Relaxed structures: RuPt

Shear strain was applied to RuPt between [100] and [001]. The strain is the decrease of the right angle between them, in hundredths of a radian. Only the atoms relaxed in the strained cells.

RuPt (P4/mmm), relaxed in GAM (VASP):
{"group": "P4/mmm", "cell": {"a": 2.738, "c": 3.913}, "sites": [["Pt", "1d", 0.5, 0.5, 0.5], ["Ru", "1a", 0, 0, 0]]}

RuPt (P4/mmm), relaxed in PBEsol+SOC (our DFT code):
{"group": "P4/mmm", "cell": {"a": 2.705, "c": 3.865}, "sites": [["Pt", "1d", 0.5, 0.5, 0.5], ["Ru", "1a", 0, 0, 0]]}

RuPt (P4/mmm), relaxed in vdW-DF-cx (SIESTA):
{"group": "P4/mmm", "cell": {"a": 2.713, "c": 3.88}, "sites": [["Pt", "1d", 0.5, 0.5, 0.5], ["Ru", "1a", 0, 0, 0]]}

RuPt (P4/mmm), +2.25% shear strain between [100] and [001], relaxed in r2SCAN (our DFT code):
{"group": "P2/m", "cell": {"a": 2.715, "b": 2.715, "c": 3.893, "beta": 91.29}, "sites": [["Pt", "1h", 0.5, 0.5, 0.5], ["Ru", "1a", 0, 0, 0]]}

RuPt (P4/mmm), +2.25% shear strain between [100] and [001], relaxed in PBEsol (VASP):
{"group": "P2/m", "cell": {"a": 2.703, "b": 2.703, "c": 3.867, "beta": 91.29}, "sites": [["Pt", "1h", 0.5, 0.5, 0.5], ["Ru", "1a", 0, 0, 0]]}

RuPt (P4/mmm), +2.25% shear strain between [100] and [001], relaxed in GAM (VASP):
{"group": "P2/m", "cell": {"a": 2.738, "b": 2.738, "c": 3.913, "beta": 91.29}, "sites": [["Pt", "1h", 0.5, 0.5, 0.5], ["Ru", "1a", 0, 0, 0]]}

RuPt (P4/mmm), +2.25% shear strain between [100] and [001], relaxed in HSE06 (our DFT code):
{"group": "P2/m", "cell": {"a": 2.693, "b": 2.693, "c": 3.895, "beta": 91.29}, "sites": [["Pt", "1h", 0.5, 0.5, 0.5], ["Ru", "1a", 0, 0, 0]]}

RuPt (P4/mmm), +2.25% shear strain between [100] and [001], relaxed in vdW-DF-cx (SIESTA):
{"group": "P2/m", "cell": {"a": 2.713, "b": 2.712, "c": 3.88, "beta": 91.29}, "sites": [["Pt", "1h", 0.5, 0.5, 0.5], ["Ru", "1a", 0, 0, 0]]}

RuPt (P4/mmm), +4.5% shear strain between [100] and [001], relaxed in r2SCAN (our DFT code):
{"group": "P2/m", "cell": {"a": 2.716, "b": 2.715, "c": 3.894, "beta": 92.58}, "sites": [["Pt", "1h", 0.5, 0.5, 0.5], ["Ru", "1a", 0, 0, 0]]}

RuPt (P4/mmm), +4.5% shear strain between [100] and [001], relaxed in PBEsol (VASP):
{"group": "P2/m", "cell": {"a": 2.703, "b": 2.703, "c": 3.868, "beta": 92.58}, "sites": [["Pt", "1h", 0.5, 0.5, 0.5], ["Ru", "1a", 0, 0, 0]]}

RuPt (P4/mmm), +4.5% shear strain between [100] and [001], relaxed in GAM (VASP):
{"group": "P2/m", "cell": {"a": 2.738, "b": 2.738, "c": 3.914, "beta": 92.58}, "sites": [["Pt", "1h", 0.5, 0.5, 0.5], ["Ru", "1a", 0, 0, 0]]}

RuPt (P4/mmm), +4.5% shear strain between [100] and [001], relaxed in HSE06 (our DFT code):
{"group": "P2/m", "cell": {"a": 2.694, "b": 2.693, "c": 3.896, "beta": 92.58}, "sites": [["Pt", "1h", 0.5, 0.5, 0.5], ["Ru", "1a", 0, 0, 0]]}

RuPt (P4/mmm), +4.5% shear strain between [100] and [001], relaxed in vdW-DF-cx (SIESTA):
{"group": "P2/m", "cell": {"a": 2.713, "b": 2.712, "c": 3.881, "beta": 92.58}, "sites": [["Pt", "1h", 0.5, 0.5, 0.5], ["Ru", "1a", 0, 0, 0]]}

RuPt (P4/mmm), +6.75% shear strain between [100] and [001], relaxed in r2SCAN (our DFT code):
{"group": "P2/m", "cell": {"a": 2.717, "b": 2.715, "c": 3.895, "beta": 93.87}, "sites": [["Pt", "1h", 0.5, 0.5, 0.5], ["Ru", "1a", 0, 0, 0]]}

RuPt (P4/mmm), +6.75% shear strain between [100] and [001], relaxed in PBEsol (VASP):
{"group": "P2/m", "cell": {"a": 2.704, "b": 2.703, "c": 3.869, "beta": 93.87}, "sites": [["Pt", "1h", 0.5, 0.5, 0.5], ["Ru", "1a", 0, 0, 0]]}

RuPt (P4/mmm), +6.75% shear strain between [100] and [001], relaxed in GAM (VASP):
{"group": "P2/m", "cell": {"a": 2.739, "b": 2.738, "c": 3.915, "beta": 93.87}, "sites": [["Pt", "1h", 0.5, 0.5, 0.5], ["Ru", "1a", 0, 0, 0]]}

RuPt (P4/mmm), +6.75% shear strain between [100] and [001], relaxed in PBEsol+SOC (our DFT code):
{"group": "P2/m", "cell": {"a": 2.706, "b": 2.705, "c": 3.867, "beta": 93.87}, "sites": [["Pt", "1h", 0.5, 0.5, 0.5], ["Ru", "1a", 0, 0, 0]]}

RuPt (P4/mmm), +6.75% shear strain between [100] and [001], relaxed in HSE06 (our DFT code):
{"group": "P2/m", "cell": {"a": 2.695, "b": 2.693, "c": 3.897, "beta": 93.87}, "sites": [["Pt", "1h", 0.5, 0.5, 0.5], ["Ru", "1a", 0, 0, 0]]}

RuPt (P4/mmm), +6.75% shear strain between [100] and [001], relaxed in vdW-DF-cx (SIESTA):
{"group": "P2/m", "cell": {"a": 2.714, "b": 2.712, "c": 3.882, "beta": 93.87}, "sites": [["Pt", "1h", 0.5, 0.5, 0.5], ["Ru", "1a", 0, 0, 0]]}
